Relaxed structures: Cd8S6TeSe

In Cd8S6TeSe, every Cd atom was replaced by Zn, Hg or Pb. Each began in the structure of Cd8S6TeSe, and the atoms and the lattice relaxed within its symmetry.

Cd8S6TeSe (Pm), relaxed in r2SCAN (VASP):
{"group": "Pm", "cell": {"a": 7.336, "b": 4.242, "c": 14.088, "beta": 100.08}, "sites": [["Cd", "1a", 0.0118, 0, 0.996], ["Cd", "1a", 0.2393, 0, 0.7209], ["Cd", "1a", 0.4909, 0, 0.4739], ["Cd", "1a", 0.7427, 0, 0.2318], ["Cd", "1b", 0.2455, 0.5, 0.2349], ["Cd", "1b", 0.4849, 0.5, 0.991], ["Cd", "1b", 0.7375, 0.5, 0.7105], ["Cd", "1b", 0.9918, 0.5, 0.4747], ["S", "1a", 0.061, 0, 0.1784], ["S", "1a", 0.5492, 0, 0.6575], ["S", "1a", 0.8055, 0, 0.4167], ["S", "1b", 0.0563, 0.5, 0.6591], ["S", "1b", 0.306, 0.5, 0.418], ["S", "1b", 0.556, 0.5, 0.1746], ["Se", "1a", 0.3057, 0, 0.914], ["Te", "1b", 0.8041, 0.5, 0.9126]]}

Hg8S6TeSe (Pm), relaxed in PBEsol (VASP) (doubtful: two programs disagree under PBEsol):
{"group": "Pm", "cell": {"a": 7.338, "b": 4.236, "c": 14.112, "beta": 100.0}, "sites": [["Hg", "1a", 0.0105, 0, 0.9985], ["Hg", "1a", 0.2379, 0, 0.7219], ["Hg", "1a", 0.4912, 0, 0.4743], ["Hg", "1a", 0.7412, 0, 0.2317], ["Hg", "1b", 0.2481, 0.5, 0.2349], ["Hg", "1b", 0.4893, 0.5, 0.9897], ["Hg", "1b", 0.7371, 0.5, 0.7107], ["Hg", "1b", 0.9912, 0.5, 0.4745], ["S", "1a", 0.0609, 0, 0.1786], ["S", "1a", 0.5482, 0, 0.658], ["S", "1a", 0.8048, 0, 0.4163], ["S", "1b", 0.0554, 0.5, 0.6589], ["S", "1b", 0.3057, 0.5, 0.4179], ["S", "1b", 0.5559, 0.5, 0.1727], ["Se", "1a", 0.3039, 0, 0.9141], ["Te", "1b", 0.8067, 0.5, 0.9117]]}

Hg8S6TeSe (Pm), held on the lattice of Cd8S6TeSe, relaxed in r2SCAN (VASP):
{"group": "Pm", "cell": {"a": 7.336, "b": 4.243, "c": 14.088, "beta": 100.08}, "sites": [["Hg", "1a", 0.0028, 0, 0.0058], ["Hg", "1a", 0.2333, 0, 0.7259], ["Hg", "1a", 0.4883, 0, 0.4769], ["Hg", "1a", 0.736, 0, 0.2334], ["Hg", "1b", 0.2569, 0.5, 0.2327], ["Hg", "1b", 0.4926, 0.5, 0.9816], ["Hg", "1b", 0.7386, 0.5, 0.7056], ["Hg", "1b", 0.9924, 0.5, 0.4709], ["S", "1a", 0.0628, 0, 0.1845], ["S", "1a", 0.5461, 0, 0.6605], ["S", "1a", 0.8028, 0, 0.4178], ["S", "1b", 0.0576, 0.5, 0.657], ["S", "1b", 0.3078, 0.5, 0.4173], ["S", "1b", 0.5592, 0.5, 0.1687], ["Se", "1a", 0.2972, 0, 0.9168], ["Te", "1b", 0.8139, 0.5, 0.9093]]}

Hg8S6TeSe (Pm), held on the lattice of Cd8S6TeSe, relaxed in PBEsol (VASP):
{"group": "Pm", "cell": {"a": 7.27, "b": 4.205, "c": 13.971, "beta": 100.07}, "sites": [["Hg", "1a", 0.0088, 0, 0.0012], ["Hg", "1a", 0.2362, 0, 0.7227], ["Hg", "1a", 0.4912, 0, 0.4746], ["Hg", "1a", 0.7393, 0, 0.2318], ["Hg", "1b", 0.2507, 0.5, 0.2344], ["Hg", "1b", 0.4905, 0.5, 0.9874], ["Hg", "1b", 0.7368, 0.5, 0.7089], ["Hg", "1b", 0.9915, 0.5, 0.4735], ["S", "1a", 0.0615, 0, 0.1812], ["S", "1a", 0.5469, 0, 0.6587], ["S", "1a", 0.8046, 0, 0.4168], ["S", "1b", 0.0557, 0.5, 0.6584], ["S", "1b", 0.3067, 0.5, 0.4182], ["S", "1b", 0.5568, 0.5, 0.1716], ["Se", "1a", 0.3017, 0, 0.9146], ["Te", "1b", 0.8093, 0.5, 0.9106]]}
